Computed properties of Cs2ZnS2O6 (R-3m)

Cs2ZnS2O6 was modelled from Cs2CdSe2O6 (R-3m) by replacing Se by S, then replacing Cd by Zn.

The geometry is from PBEsol (Quantum ESPRESSO, 45 Ry cutoff) under symmetry constraints. Single-point runs followed with the hybrid HSE06@PBE (GPAW). Values from the machine-learned potential MACE-MPA-0+D3(BJ) follow a separate relaxation.

Computing times, on virtual CPUs of a shared server
Method | k-points | One run
PBEsol (Quantum ESPRESSO) | 5×5×5 | 2.8 min on 2 CPUs
SCAN (VASP) | 5×5×5 | not given
HSE06@PBE (GPAW) | 3×3×3 | not given
MACE-MPA-0+D3(BJ) | n/a | under 1 s on 1 CPU
One run is the wall time to compute the 11-atom cell from scratch, at fixed geometry with those k-points, plus any analysis of its bands, orbitals and charges, which differs between methods.

The formation energy's elemental references include the S8 molecule.

The crystal is trigonal (R-3m). Its primitive cell in POSCAR format:
Cs2ZnS2O6
1.0
-5.4099 0 0
-2.7049 4.6851 0
2.7049 -1.5617 -7.1564
O S Zn Cs
6 2 1 2
Direct
0.2436 0.2436 0.1849
0.2436 0.6977 0.1849
0.6977 0.2436 0.1849
0.7564 0.7564 0.8151
0.3023 0.7564 0.8151
0.7564 0.3023 0.8151
0.3655 0.3655 0.0964
0.6345 0.6345 0.9036
0 0 0
0.2094 0.2094 0.6283
0.7906 0.7906 0.3717

Property | Method and value
Band gap (eV) | PBEsol gives 3.87, HSE06@PBE gives 5.48
Formation energy (eV/atom) | PBEsol gives −1.613, MACE-MPA-0+D3(BJ) gives −1.751
Volume per atom (Å³) | PBEsol gives 16.49, MACE-MPA-0+D3(BJ) gives 17.16
Bulk modulus (GPa) | MACE-MPA-0+D3(BJ) gives 47
Harmonic-mean electron mass (m_e) | PBEsol gives 0.524

In PBEsol the gap is indirect; the valence edge is mainly O p; the conduction edge is mainly Zn s and O s. RevPBE in the program VASP has no result, as it relaxes the crystal to another structure.

At 0 K, PBEsol finds no imaginary vibration at the zone centre.